Relaxed structures: CoAgAl2

In CoAgAl2, one Al atom in 18 was replaced by In, Sn or Hg. All runs used one cell of 36 atoms, in which the atoms and the lattice relaxed.

CoAgAl2 (P-3m1), spin-polarized, relaxed in PBEsol:
{"group": "P-3m1", "cell": {"a": 2.823, "c": 8.124}, "sites": [["Ag", "1b", 0, 0, 0.5], ["Al", "2d", "1/3", "2/3", 0.78], ["Co", "1a", 0, 0, 0]]}

In substituting for Al in CoAgAl2 (P-3m1), 1 in 18, spin-polarized, relaxed in PBEsol:
{"group": "R3m", "cell": {"a": 8.514, "c": 24.464}, "sites": [["Ag", "9b", 0.22, 0.44, 0.6085], ["Ag", "9b", 0.222, 0.111, 0.2783], ["Ag", "9b", 0.2221, 0.4441, 0.2777], ["Al", "3a", 0, 0, 0.3713], ["Al", "3a", 0, 0, 0.7043], ["Al", "9b", 0.1104, 0.2208, 0.8523], ["Al", "9b", 0.1108, 0.2215, 0.5171], ["Al", "9b", 0.1109, 0.2219, 0.1841], ["Al", "18c", 0.0044, 0.3339, 0.3715], ["Co", "9b", 0.2158, 0.4317, 0.7795], ["Co", "9b", 0.2194, 0.1097, 0.7783], ["Co", "9b", 0.2219, 0.4438, 0.1109], ["In", "3a", 0, 0, 0.0354]]}

In substituting for Al in CoAgAl2 (P-3m1), 1 in 18, spin-polarized, relaxed in r2SCAN (doubtful):
{"group": "R3m", "cell": {"a": 8.549, "c": 24.689}, "sites": [["Ag", "9b", 0.2202, 0.4405, 0.2766], ["Ag", "9b", 0.2216, 0.1108, 0.9438], ["Ag", "9b", 0.2221, 0.4442, 0.9442], ["Al", "3a", 0, 0, 0.036], ["Al", "3a", 0, 0, 0.3714], ["Al", "9b", 0.1095, 0.219, 0.5209], ["Al", "9b", 0.11, 0.22, 0.185], ["Al", "9b", 0.1109, 0.5555, 0.5165], ["Al", "18c", 0.0006, 0.3389, 0.7035], ["Co", "9b", 0.209, 0.4181, 0.4458], ["Co", "9b", 0.2185, 0.1093, 0.1104], ["Co", "9b", 0.2212, 0.4423, 0.1124], ["In", "3a", 0, 0, 0.7045]]}

Sn substituting for Al in CoAgAl2 (P-3m1), 1 in 18, spin-polarized, relaxed in PBEsol:
{"group": "R3m", "cell": {"a": 8.528, "c": 24.43}, "sites": [["Ag", "9b", 0.1068, 0.5534, 0.7248], ["Ag", "9b", 0.1108, 0.5554, 0.0555], ["Ag", "9b", 0.111, 0.2219, 0.7218], ["Al", "3a", 0, 0, 0.2956], ["Al", "3a", 0, 0, 0.6287], ["Al", "9b", 0.2209, 0.1105, 0.1478], ["Al", "9b", 0.2213, 0.1106, 0.4828], ["Al", "9b", 0.222, 0.111, 0.8158], ["Al", "18c", 0.0001, 0.3391, 0.962], ["Co", "9b", 0.0993, 0.5497, 0.5544], ["Co", "9b", 0.1099, 0.2199, 0.2216], ["Co", "9b", 0.1102, 0.5551, 0.2224], ["Sn", "3a", 0, 0, 0.9633]]}

Sn substituting for Al in CoAgAl2 (P-3m1), 1 in 18, spin-polarized, relaxed in r2SCAN (doubtful):
{"group": "R3m", "cell": {"a": 8.553, "c": 24.7}, "sites": [["Ag", "9b", 0.2202, 0.4405, 0.2759], ["Ag", "9b", 0.2217, 0.1109, 0.9441], ["Ag", "9b", 0.2222, 0.4443, 0.9446], ["Al", "3a", 0, 0, 0.0361], ["Al", "3a", 0, 0, 0.3714], ["Al", "9b", 0.1101, 0.2202, 0.1851], ["Al", "9b", 0.1101, 0.2202, 0.5201], ["Al", "9b", 0.1105, 0.5553, 0.5172], ["Al", "18c", 0.0011, 0.3403, 0.7038], ["Co", "9b", 0.2124, 0.4247, 0.4454], ["Co", "9b", 0.2181, 0.109, 0.1106], ["Co", "9b", 0.2216, 0.4433, 0.1122], ["Sn", "3a", 0, 0, 0.7043]]}

Hg substituting for Al in CoAgAl2 (P-3m1), 1 in 18, spin-polarized, relaxed in PBEsol:
{"group": "R3m", "cell": {"a": 8.491, "c": 24.546}, "sites": [["Ag", "9b", 0.2194, 0.4388, 0.6072], ["Ag", "9b", 0.222, 0.444, 0.2783], ["Ag", "9b", 0.2221, 0.111, 0.2784], ["Al", "3a", 0, 0, 0.3716], ["Al", "3a", 0, 0, 0.7044], ["Al", "9b", 0.1103, 0.2205, 0.8518], ["Al", "9b", 0.1107, 0.2214, 0.5172], ["Al", "9b", 0.111, 0.222, 0.1844], ["Al", "18c", 0.0001, 0.334, 0.0383], ["Co", "9b", 0.216, 0.432, 0.7803], ["Co", "9b", 0.2207, 0.1104, 0.778], ["Co", "9b", 0.2221, 0.4441, 0.1113], ["Hg", "3a", 0, 0, 0.0336]]}

Hg substituting for Al in CoAgAl2 (P-3m1), 1 in 18, spin-polarized, relaxed in r2SCAN (doubtful):
{"group": "R3m", "cell": {"a": 8.535, "c": 24.74}, "sites": [["Ag", "9b", 0.106, 0.553, 0.7241], ["Ag", "9b", 0.1107, 0.2215, 0.7229], ["Ag", "9b", 0.1108, 0.5554, 0.0555], ["Al", "3a", 0, 0, 0.295], ["Al", "3a", 0, 0, 0.6305], ["Al", "9b", 0.2183, 0.1091, 0.1457], ["Al", "9b", 0.2197, 0.1099, 0.4816], ["Al", "9b", 0.2219, 0.1109, 0.8171], ["Al", "18c", 0.003, 0.3347, 0.2964], ["Co", "9b", 0.0809, 0.5405, 0.5536], ["Co", "9b", 0.1075, 0.5537, 0.8878], ["Co", "9b", 0.1091, 0.2183, 0.5561], ["Hg", "3a", 0, 0, 0.9628]]}
